Relaxed structures: NaNbOH3

Hydrostatic pressure was applied to NaNbOH3. The atoms and the lattice relaxed at each pressure.

NaNbOH3 (P-1), at 3 GPa, relaxed in PBE:
{"group": "P-1", "cell": {"a": 4.857, "b": 4.954, "c": 5.508, "alpha": 83.99, "beta": 88.85, "gamma": 80.77}, "sites": [["H", "2i", 0.1484, 0.9063, 0.3149], ["H", "2i", 0.2287, 0.755, 0.8048], ["H", "2i", 0.383, 0.4161, 0.3231], ["Na", "1f", 0.5, 0, 0.5], ["Na", "1g", 0, 0.5, 0.5], ["Nb", "1a", 0, 0, 0], ["Nb", "1e", 0.5, 0.5, 0], ["O", "2i", 0.2672, 0.2454, 0.9032]]}

NaNbOH3 (P-1), at 6 GPa, relaxed in PBE:
{"group": "P-1", "cell": {"a": 4.911, "b": 4.912, "c": 4.985, "alpha": 89.09, "beta": 89.11, "gamma": 81.02}, "sites": [["H", "2i", 0.2301, 0.744, 0.7801], ["H", "2i", 0.256, 0.7696, 0.2201], ["H", "2i", 0.3956, 0.3954, 0.3437], ["Na", "1f", 0.5, 0, 0.5], ["Na", "1g", 0, 0.5, 0.5], ["Nb", "1a", 0, 0, 0], ["Nb", "1e", 0.5, 0.5, 0], ["O", "2i", 0.2501, 0.25, 0.8843]]}

NaNbOH3 (P-1), at 9 GPa, relaxed in PBE:
{"group": "P-1", "cell": {"a": 4.83, "b": 4.893, "c": 4.895, "alpha": 80.33, "beta": 89.17, "gamma": 89.2}, "sites": [["H", "2i", 0.2281, 0.7688, 0.2552], ["H", "2i", 0.2283, 0.255, 0.7684], ["H", "2i", 0.3527, 0.3981, 0.3968], ["Na", "1e", 0.5, 0.5, 0], ["Na", "1f", 0.5, 0, 0.5], ["Nb", "1a", 0, 0, 0], ["Nb", "1g", 0, 0.5, 0.5], ["O", "2i", 0.1148, 0.7498, 0.7507]]}
